Relaxed structures: Ti4S4TeSe3

In a sheet of Ti4S4TeSe3, one Se atom in 9 was replaced by P or Cl. All runs used one cell of 36 atoms, in which the atoms and the in-plane lattice relaxed.

A sheet of Ti4S4TeSe3, relaxed in PBEsol:
36
Lattice="0 11.905 0 -10.3101 -5.9525 0 0 0 16.2623" pbc="T T F"
Te -8.592 -0.992 6.491
Te -1.718 -0.992 6.491
Te -5.155 4.96 6.491
Se -6.865 -3.963 6.762
Se -5.155 -1.002 6.762
Se -10.302 1.989 6.762
Se -6.882 1.989 6.762
Se -3.428 1.989 6.762
Se -0.009 1.989 6.762
Se -8.592 4.951 6.762
Se -1.718 4.951 6.762
Se -3.445 7.942 6.762
Ti -10.278 -5.934 8.392
Ti -8.592 -3.013 8.392
Ti -5.155 -2.976 8.376
Ti -6.842 0.018 8.392
Ti -3.468 0.018 8.392
Ti -5.155 2.94 8.392
Ti -8.592 2.976 8.376
Ti -1.718 2.976 8.376
Ti -6.905 5.971 8.392
Ti -3.405 5.971 8.392
Ti -0.032 5.971 8.392
Ti -1.718 8.892 8.392
S -8.592 -4.96 9.736
S -10.3 -1.978 9.69
S -6.884 -1.978 9.69
S -3.426 -1.978 9.69
S -8.592 0.98 9.69
S -5.155 0.992 9.736
S -1.718 0.98 9.69
S -6.863 3.974 9.69
S -3.447 3.974 9.69
S -5.155 6.933 9.69
S -1.718 6.945 9.736
S -0.01 9.927 9.69

P substituting for Se in a sheet of Ti4S4TeSe3, 1 in 9, relaxed in PBEsol:
36
Lattice="0.0093 11.8681 0 -10.292 -5.9421 0 0 0 16.2623" pbc="T T F"
Te -8.551 -1.028 6.479
Te -1.724 -0.996 6.483
Te -5.156 4.977 6.479
Se -6.863 1.982 6.748
Se -1.706 4.933 6.748
Se -10.281 -3.968 6.751
Se -5.158 -1.01 6.75
Se -10.277 1.972 6.753
Se -3.421 1.982 6.753
Se -8.568 4.948 6.751
Se -3.445 7.906 6.75
P -6.849 -3.954 6.886
Ti -10.26 -5.924 8.396
Ti -8.523 -3.035 8.399
Ti -5.21 -3.008 8.368
Ti -6.822 0.018 8.393
Ti -3.474 -0.004 8.39
Ti -5.145 2.947 8.383
Ti -8.57 2.979 8.365
Ti -1.696 2.957 8.365
Ti -0.011 5.939 8.383
Ti -6.88 6.004 8.399
Ti -3.386 5.951 8.393
Ti -1.731 8.861 8.39
S -10.273 -1.984 9.684
S -3.427 -1.978 9.689
S -6.869 -1.946 9.72
S -8.575 0.979 9.679
S -5.143 0.996 9.731
S -1.721 0.974 9.681
S -6.845 3.963 9.684
S -3.43 3.953 9.679
S -5.11 6.892 9.72
S -1.7 6.916 9.731
S -0.007 9.89 9.681
S -8.599 -4.965 9.766

Cl substituting for Se in a sheet of Ti4S4TeSe3, 1 in 9, relaxed in PBEsol:
36
Lattice="-0.0155 11.8895 0 -10.2734 -5.9313 0 0 0 16.2623" pbc="T T F"
Te -8.584 -0.973 6.484
Te -1.687 -0.974 6.469
Te -5.151 4.942 6.484
Se -10.28 2.001 6.738
Se -6.868 1.976 6.747
Se -3.422 1.986 6.738
Se -0.006 2.009 6.75
Se -8.552 4.948 6.75
Se -1.738 4.954 6.747
Se -5.127 -1.012 6.756
Se -3.455 7.955 6.756
Cl -6.85 -3.955 6.935
Ti -10.227 -5.905 8.377
Ti -8.638 -2.953 8.402
Ti -5.046 -2.913 8.398
Ti -6.831 -0.001 8.386
Ti -3.431 0.046 8.374
Ti -5.143 2.905 8.38
Ti -8.573 2.95 8.362
Ti -1.747 2.99 8.362
Ti -6.892 5.886 8.402
Ti -3.432 5.974 8.386
Ti -0.071 5.984 8.38
Ti -1.691 8.895 8.374
S -8.549 -4.936 9.717
S -6.862 -1.986 9.68
S -3.396 -1.961 9.715
S -8.572 0.985 9.696
S -5.135 0.986 9.735
S -1.707 0.984 9.694
S -6.85 3.964 9.712
S -3.448 3.974 9.696
S -0.007 3.976 9.712
S -5.166 6.94 9.68
S -1.729 6.95 9.735
S -0.017 9.919 9.694
